Cubic Be15Nb6Mn8 from first principles

The starting structure is that of Be15Hf6Cu8 (Fm-3m), with Cu replaced by Mn, and Hf replaced by Nb.

VASP relaxed the atoms and the lattice in PBE, with PBE PAW potentials (Be, Mn_pv, Nb_pv), a 520 eV cutoff, Gaussian smearing of 0.1 eV and 4×4×4 k-points along the computed cell's own vectors. The spins are collinear and spin–orbit coupling is left out, so no moment has an orbital part. An atom's moment is the part within a sphere round it, so the atoms' moments needn't add up to the cell's. In a test, such moments on V to Ni lay typically 0.2 to 0.4 μB from measured ordered moments. In a test, a search of spin orders like the one below ended with antiparallel spins for three in four known antiferromagnets, and with parallel ones for seven in eight ferromagnets.

Computing times, on virtual CPUs of a shared server
Method | k-points | Work | Runs | Total CPU time
PBE (VASP) | 4×4×4 | 1 cell of 29 atoms, relaxed | 4 | 2.8 h
A total includes any relaxation, mostly from another method's geometry, and further runs for band edges, spin states, other properties or references, whose cells and meshes can differ.

The PBE formation energy is against the pure elements, each relaxed by the same method, and has no fitted corrections. In a test on known compounds, such values lay typically 0.05 eV per atom from measured enthalpies, and over 0.18 in one case of ten. It doesn't show whether the crystal is stable against other compounds.

Property | Method and value
Net spin moment of the 29-atom cell | PBE gives 14.42 μB
Formation energy | PBE gives −0.126 eV/atom
Volume | PBE gives 11.07 Å³ per atom

In PBE the state given has parallel spins, and no gap or one of under 0.1 eV. Its spins started with sizes of 4 μB on Mn. The crystal was first relaxed from a start with parallel spins, and two other patterns of signs were then tried at that geometry. The first state is the one given. The nearest other had antiparallel spins that don't cancel, with a net moment of 10.85 μB for this cell, and lay 25 meV per atom of Mn above it. An order that wasn't tried may lie lower. The relaxation kept the symmetry of the atoms and their starting spins. Any distortions of under 0.02 Å were then averaged out.

The crystal is cubic (Fm-3m). Its 29-atom cell in JSON:
{"lattice_angstrom": [[0.0, 5.4351, 5.4351], [5.4351, 0.0, 5.4351], [5.4351, 5.4351, 0.0]], "species": ["Be", "Be", "Be", "Be", "Be", "Be", "Be", "Be", "Be", "Be", "Be", "Be", "Be", "Be", "Be", "Mn", "Mn", "Mn", "Mn", "Mn", "Mn", "Mn", "Mn", "Nb", "Nb", "Nb", "Nb", "Nb", "Nb"], "fractional": [[0.3242, 0.3242, 0.3242], [0.6758, 0.6758, 0.6758], [0.3242, 0.3242, 0.0274], [0.3242, 0.0274, 0.3242], [0.6758, 0.6758, 0.9726], [0.6758, 0.9726, 0.6758], [0.0274, 0.3242, 0.3242], [0.9726, 0.6758, 0.6758], [0.5, 0.0, 0.0], [0.0, 0.5, 0.5], [0.0, 0.5, 0.0], [0.5, 0.0, 0.5], [0.0, 0.0, 0.5], [0.5, 0.5, 0.0], [0.0, 0.0, 0.0], [0.1194, 0.1194, 0.1194], [0.8806, 0.8806, 0.8806], [0.1194, 0.1194, 0.6417], [0.1194, 0.6417, 0.1194], [0.8806, 0.8806, 0.3583], [0.8806, 0.3583, 0.8806], [0.6417, 0.1194, 0.1194], [0.3583, 0.8806, 0.8806], [0.7009, 0.2991, 0.2991], [0.2991, 0.7009, 0.7009], [0.2991, 0.7009, 0.2991], [0.7009, 0.2991, 0.7009], [0.2991, 0.2991, 0.7009], [0.7009, 0.7009, 0.2991]]}

Spin moments in μB, in the same order of atoms:
PBE: −0.04 −0.04 −0.04 −0.04 −0.04 −0.04 −0.04 −0.04 −0.03 −0.03 −0.03 −0.03 −0.03 −0.03 −0.04 1.84 1.84 1.84 1.84 1.84 1.84 1.84 1.84 −0.04 −0.04 −0.04 −0.04 −0.04 −0.04